Relaxed structures: V2B3

Superlattices of V2B3 and Mo2B3 were built with (001) interfaces. Each has n planes of V and then n of Mo, and n was varied. Each stands free: its atoms and lattice relaxed, so the two kinds of layer share one in-plane lattice. The two pure crystals are given unstrained, in the same structure.

V2B3 (Cmcm), relaxed in SOGGA (VASP):
{"group": "Cmcm", "cell": {"a": 2.99, "b": 18.289, "c": 2.963}, "sites": [["B", "4c", 0, 0.3307, 0.75], ["B", "4c", 0, 0.3822, 0.25], ["B", "4c", 0, 0.4764, 0.25], ["V", "4c", 0, 0.0707, 0.25], ["V", "4c", 0, 0.2051, 0.75]]}

V2B3 (Cmcm), relaxed in HSE06 (our DFT code):
{"group": "Cmcm", "cell": {"a": 2.995, "b": 18.249, "c": 2.958}, "sites": [["B", "4c", 0, 0.3305, 0.25], ["B", "4c", 0, 0.3822, 0.75], ["B", "4c", 0, 0.4763, 0.75], ["V", "4c", 0, 0.0707, 0.75], ["V", "4c", 0, 0.2053, 0.25]]}

VMoB3 (Amm2), 1 + 1 superlattice, relaxed in PBEsol (our DFT code):
{"group": "Amm2", "cell": {"a": 3.02, "b": 3.079, "c": 18.698}, "sites": [["B", "2a", 0, 0, 0.381], ["B", "2a", 0, 0, 0.4784], ["B", "2a", 0, 0, 0.6671], ["B", "2b", 0.5, 0, 0.3294], ["B", "2b", 0.5, 0, 0.5245], ["B", "2b", 0.5, 0, 0.6161], ["Mo", "2b", 0.5, 0, 0.2049], ["Mo", "2b", 0.5, 0, 0.9293], ["V", "2a", 0, 0, 0.0714], ["V", "2a", 0, 0, 0.7979]]}

VMoB3 (Amm2), 1 + 1 superlattice, relaxed in SOGGA (VASP):
{"group": "Amm2", "cell": {"a": 3.019, "b": 3.069, "c": 18.688}, "sites": [["B", "2a", 0, 0, 0.3811], ["B", "2a", 0, 0, 0.4784], ["B", "2a", 0, 0, 0.6673], ["B", "2b", 0.5, 0, 0.3293], ["B", "2b", 0.5, 0, 0.5245], ["B", "2b", 0.5, 0, 0.6161], ["Mo", "2b", 0.5, 0, 0.205], ["Mo", "2b", 0.5, 0, 0.9292], ["V", "2a", 0, 0, 0.0714], ["V", "2a", 0, 0, 0.7978]]}

VMoB3 (Amm2), 1 + 1 superlattice, relaxed in HSE06 (our DFT code):
{"group": "Amm2", "cell": {"a": 3.021, "b": 3.074, "c": 18.66}, "sites": [["B", "2a", 0, 0, 0.3289], ["B", "2a", 0, 0, 0.5245], ["B", "2a", 0, 0, 0.6161], ["B", "2b", 0.5, 0, 0.3808], ["B", "2b", 0.5, 0, 0.4786], ["B", "2b", 0.5, 0, 0.6672], ["Mo", "2a", 0, 0, 0.2049], ["Mo", "2a", 0, 0, 0.9294], ["V", "2b", 0.5, 0, 0.0715], ["V", "2b", 0.5, 0, 0.798]]}

VMoB3 (C2/m), 2 + 2 superlattice, relaxed in PBEsol (our DFT code):
{"group": "C2/m", "cell": {"a": 18.691, "b": 3.08, "c": 6.046, "beta": 90.09}, "sites": [["B", "4i", 0.0231, 0.5, 0.121], ["B", "4i", 0.0233, 0.5, 0.6298], ["B", "4i", 0.1166, 0.5, 0.631], ["B", "4i", 0.118, 0.5, 0.1214], ["B", "4i", 0.1685, 0.5, 0.8807], ["B", "4i", 0.17, 0.5, 0.3699], ["Mo", "4i", 0.0708, 0, 0.374], ["Mo", "4i", 0.2038, 0, 0.6301], ["V", "4i", 0.071, 0, 0.8764], ["V", "4i", 0.2033, 0, 0.1221]]}

VMoB3 (C2/m), 2 + 2 superlattice, relaxed in SOGGA (VASP):
{"group": "C2/m", "cell": {"a": 18.681, "b": 3.07, "c": 6.044, "beta": 90.09}, "sites": [["B", "4i", 0.0232, 0.5, 0.121], ["B", "4i", 0.0233, 0.5, 0.6297], ["B", "4i", 0.1167, 0.5, 0.631], ["B", "4i", 0.118, 0.5, 0.1214], ["B", "4i", 0.1686, 0.5, 0.8807], ["B", "4i", 0.1701, 0.5, 0.37], ["Mo", "4i", 0.0708, 0, 0.374], ["Mo", "4i", 0.2038, 0, 0.6301], ["V", "4i", 0.071, 0, 0.8764], ["V", "4i", 0.2033, 0, 0.1221]]}

VMoB3 (C2/m), 2 + 2 superlattice, relaxed in HSE06 (our DFT code):
{"group": "C2/m", "cell": {"a": 18.656, "b": 3.074, "c": 6.048, "beta": 90.09}, "sites": [["B", "4i", 0.0232, 0.5, 0.1207], ["B", "4i", 0.0233, 0.5, 0.6302], ["B", "4i", 0.1167, 0.5, 0.6316], ["B", "4i", 0.118, 0.5, 0.1213], ["B", "4i", 0.1688, 0.5, 0.8812], ["B", "4i", 0.1706, 0.5, 0.3693], ["Mo", "4i", 0.0708, 0, 0.3744], ["Mo", "4i", 0.2038, 0, 0.6308], ["V", "4i", 0.0713, 0, 0.876], ["V", "4i", 0.2032, 0, 0.1217]]}

Mo2B3 (Cmcm), relaxed in r2SCAN (our DFT code):
{"group": "Cmcm", "cell": {"a": 3.196, "b": 19.086, "c": 3.066}, "sites": [["B", "4c", 0, 0.3304, 0.25], ["B", "4c", 0, 0.3835, 0.75], ["B", "4c", 0, 0.477, 0.75], ["Mo", "4c", 0, 0.0704, 0.75], ["Mo", "4c", 0, 0.2001, 0.25]]}

Mo2B3 (Cmcm), relaxed in SOGGA (VASP):
{"group": "Cmcm", "cell": {"a": 3.165, "b": 19.002, "c": 3.057}, "sites": [["B", "4c", 0, 0.3302, 0.25], ["B", "4c", 0, 0.3834, 0.75], ["B", "4c", 0, 0.477, 0.75], ["Mo", "4c", 0, 0.0703, 0.75], ["Mo", "4c", 0, 0.2006, 0.25]]}

Mo2B3 (Cmcm), relaxed in HSE06 (our DFT code):
{"group": "Cmcm", "cell": {"a": 3.163, "b": 19.071, "c": 3.058}, "sites": [["B", "4c", 0, 0.3295, 0.75], ["B", "4c", 0, 0.3833, 0.25], ["B", "4c", 0, 0.477, 0.25], ["Mo", "4c", 0, 0.0703, 0.25], ["Mo", "4c", 0, 0.1997, 0.75]]}
